Relaxed structures: Au2Cu

One point defect at a time was put into Au2Cu: Cu vacancy (site 2 of 2); N interstitial. The perfect cell has 27 atoms. Its lattice was held, and the atoms relaxed.

A neutral Cu vacancy (site 2 of 2) in Au2Cu (P-62m), 27-atom cell, relaxed in r2SCAN:
{"group": "P-6", "cell": {"a": 7.488, "c": 8.689}, "sites": [["Au", "3j", 0.3094, 0.0134, 0], ["Au", "3k", 0.0041, 0.6308, 0.5], ["Au", "6l", 0.0034, 0.6312, 0.1656], ["Au", "6l", 0.2963, 0.0034, 0.3315], ["Cu", "1b", 0, 0, 0.5], ["Cu", "1c", "1/3", "2/3", 0], ["Cu", "2g", 0, 0, 0.159], ["Cu", "2h", "1/3", "2/3", 0.3326], ["Cu", "2i", "2/3", "1/3", 0.3393]]}

A neutral Cu vacancy (site 2 of 2) in Au2Cu (P-62m), 27-atom cell, relaxed in PBEsol:
{"group": "P-6", "cell": {"a": 7.45, "c": 8.553}, "sites": [["Au", "3j", 0.3097, 0.0124, 0], ["Au", "3k", 0.0034, 0.6317, 0.5], ["Au", "6l", 0.0027, 0.6323, 0.1656], ["Au", "6l", 0.2974, 0.0029, 0.3318], ["Cu", "1b", 0, 0, 0.5], ["Cu", "1c", "1/3", "2/3", 0], ["Cu", "2g", 0, 0, 0.1598], ["Cu", "2h", "1/3", "2/3", 0.3324], ["Cu", "2i", "2/3", "1/3", 0.3386]]}

A neutral N interstitial in Au2Cu (P-62m), 27-atom cell, relaxed in r2SCAN:
28
Lattice="7.4883 0 0 -3.7442 6.4851 0 0 0 8.6895" pbc="T T T"
Cu -0.039 4.312 1.212
Au -1.072 1.913 1.435
Cu 3.763 2.177 1.377
Au 2.705 4.599 1.381
Au -1.515 6.462 1.444
Au 4.731 0.185 2.896
Au 1.479 2.246 2.896
Au 5.101 4.032 2.896
N 0.865 4.357 2.896
Cu -3.727 6.463 2.896
Au -1.515 6.462 4.349
Au -1.072 1.913 4.358
Cu 3.763 2.177 4.416
Au 2.705 4.599 4.412
Cu -0.039 4.312 4.581
Cu 0.028 0.019 5.843
Au 4.738 0.023 5.805
Au 1.414 2.384 5.803
Au 5.121 4.099 5.802
Au 2.259 0.008 7.241
Au -1.101 1.943 7.241
Cu 3.75 2.179 7.241
Cu -0.017 4.322 7.241
Au 2.62 4.568 7.241
Cu 0.028 0.019 8.639
Au 4.738 0.023 8.678
Au 1.414 2.384 8.679
Au 5.121 4.099 8.681

A neutral N interstitial in Au2Cu (P-62m), 27-atom cell, relaxed in PBEsol:
28
Lattice="7.4504 0 0 -3.7252 6.4522 0 0 0 8.5531" pbc="T T T"
Cu -0.036 4.293 1.158
Au -1.068 1.917 1.416
Cu 3.747 2.166 1.377
Au 2.675 4.563 1.373
Au -1.495 6.429 1.422
Au 4.721 0.158 2.851
Au 1.459 2.241 2.851
Au 5.09 4.031 2.851
N 0.83 4.337 2.851
Cu -3.708 6.431 2.851
Au -1.068 1.917 4.286
Cu 3.747 2.166 4.325
Au 2.675 4.563 4.329
Au -1.495 6.429 4.281
Cu -0.036 4.293 4.544
Cu 0.027 0.017 5.741
Au 4.727 0.03 5.712
Au 1.41 2.361 5.71
Au 5.079 4.082 5.712
Au 2.254 0.003 7.128
Au -1.091 1.939 7.128
Cu 3.735 2.165 7.128
Cu -0.014 4.301 7.128
Au 2.602 4.541 7.128
Cu 0.027 0.017 8.515
Au 4.727 0.03 8.544
Au 1.41 2.361 8.545
Au 5.079 4.082 8.544
